Relaxed structures: SnGeSi2O8

One point defect at a time was put into SnGeSi2O8: O vacancy (site 2 of 4); O interstitial. The perfect cell has 24 atoms. Its lattice was held, and the atoms relaxed.

A neutral O vacancy (site 2 of 4) in SnGeSi2O8 (C2), 24-atom cell, relaxed in PBE (VASP):
23
Lattice="0 7.2668 0 0.0042 0 -7.2882 -7.3554 -3.6334 -3.6439" pbc="T T T"
O -6.771 -0.458 -9.655
Si -5.46 -0.081 -8.786
O -3.105 3.841 -8.39
O -5.042 -1.361 -7.843
O -5.806 1.212 -7.836
Ge -3.651 5.038 -7.235
O -1.54 1.301 -6.997
O -2.299 6.016 -6.745
Si -1.951 0.144 -5.944
O -6.833 3.232 -5.839
O -4.239 4.193 -5.79
O -3.299 0.577 -5.094
O -0.631 -0.153 -5.01
Si -5.541 3.672 -4.981
Sn -7.08 -1.712 -3.888
O -5.063 2.573 -3.873
Sn -0.1 5.763 -3.704
Ge -3.69 1.458 -3.625
O -2.258 2.271 -3.059
O -1.754 4.891 -3.147
O -4.16 0.259 -2.438
Si -1.863 3.581 -2.149
O -0.393 3.335 -1.507

A neutral O interstitial in SnGeSi2O8 (C2), 24-atom cell, relaxed in PBE (VASP):
25
Lattice="0 7.2668 0 0.0042 0 -7.2882 -7.3554 -3.6334 -3.6439" pbc="T T T"
O -6.88 -0.105 -9.556
Si -5.531 0.295 -8.723
O -2.895 3.598 -8.403
O -5.059 -2.04 -8.103
O -5.755 1.702 -7.935
O -5.332 -0.736 -7.415
Ge -3.557 4.724 -7.248
O -1.65 1.248 -6.995
O -2.355 5.941 -6.862
Si -2.031 0.022 -5.976
O -4.04 3.846 -5.807
O -6.819 3.497 -5.722
O -0.692 -0.141 -5.055
O -3.349 0.344 -5.059
Si -5.397 3.635 -4.91
O -5.142 2.279 -4.028
O -5.611 -2.369 -3.896
Ge -3.692 1.358 -3.672
Sn -7.312 -1.444 -3.642
Sn -0.08 6.027 -3.574
O -2.248 2.294 -3.304
O -1.627 4.902 -3.146
O -4.158 0.33 -2.318
Si -1.773 3.504 -2.297
O -0.307 3.195 -1.647
